Trigonal Zn5CdSe3Te3 from first principles

Zn5CdSe3Te3 was derived from Cd2SeTe (P3m1) by replacing 83.3% of the Cd by Zn in an ordered pattern.

Method
Our DFT code relaxed the cell in PBEsol, with our DFT code's soft PAW datasets, plane waves to 420 eV, Gaussian smearing of 0.02 eV. That geometry also served for the hybrid HSE06@PBE (GPAW). A copy was also relaxed with the machine-learned potential PET-MAD-S 1.6.

Computing times, on virtual CPUs of a shared Intel Xeon (Granite Rapids) server
Method | k-points | One run
PBEsol (our DFT code) | 3×4×4 | 1.7 min on 1 CPU
HSE06@PBE (GPAW) | 2×2×2 | not given
PET-MAD-S 1.6 | n/a | under 1 s on 1 CPU
One run is the wall time to compute the 12-atom cell from scratch, at fixed geometry with those k-points, plus any analysis of its bands, orbitals and charges, which differs between methods.

Spin-orbit coupling is left out of the properties listed below, though the crystal holds Te.

Structure
data_Zn5CdSe3Te3
_symmetry_space_group_name_H-M 'P31m'
_symmetry_Int_Tables_number 157
_cell_length_a 7.246
_cell_length_b 7.246
_cell_length_c 6.86
_cell_angle_alpha 90
_cell_angle_beta 90
_cell_angle_gamma 120
loop_
_atom_site_label
_atom_site_fract_x
_atom_site_fract_y
_atom_site_fract_z
Se1 0 0.3522 0.1281
Zn1 0 0.34 0.484
Zn2 0.3333 0.6667 0.0149
Cd1 0 0 0.0122
Te1 0.3333 0.6667 0.6307
Te2 0 0 0.6041

Cd has 3 Se at 2.67 and 1 Te at 2.80 Å.

Properties
Band gap (eV): PBEsol gives 0.56, HSE06@PBE gives 1.48
Formation energy (eV/atom): PBEsol gives −0.503, PET-MAD-S 1.6 gives −0.701
Volume per atom (Å³): PBEsol gives 26.00, PET-MAD-S 1.6 gives 26.58
Bulk modulus (GPa): PBEsol gives 54, PET-MAD-S 1.6 gives 50
Harmonic-mean electron mass (m_e): PBEsol gives 0.084
Harmonic-mean hole mass (m_e): PBEsol gives 0.20

In PBEsol the gap is direct in this ordered cell; the valence edge is mainly Te p; the conduction edge is mainly Zn s and Cd s.

Stability
At 0 K, PBEsol finds no imaginary vibration at the zone centre. Its PBEsol energy of mixing from Cd2SeTe and Zn2SeTe in the P3m1 structure is −9 meV/atom.